Relaxed structures: ZnGa2O4

In ZnGa2O4, a fraction x of the Zn atoms was replaced by Cd. Every composition used one cell of 14 atoms with 2 of these sites, and the atoms and the lattice relaxed.

ZnCdGa4O8 (F-43m), relaxed in r2SCAN (VASP):
{"group": "F-43m", "cell": {"a": 8.504}, "sites": [["Cd", "4c", 0.25, 0.25, 0.25], ["Ga", "16e", 0.1248, 0.1248, 0.8752], ["O", "16e", 0.1071, 0.1071, 0.1071], ["O", "16e", 0.1371, 0.1371, 0.6371], ["Zn", "4b", 0, 0, 0.5]]}

CdGa2O4 (Fd-3m), relaxed in r2SCAN (VASP):
{"group": "Fd-3m", "origin": 2, "cell": {"a": 8.64}, "sites": [["Cd", "8a", 0.125, 0.125, 0.125], ["Ga", "16d", 0, 0, 0.5], ["O", "32e", 0.0182, 0.0182, 0.7318]]}
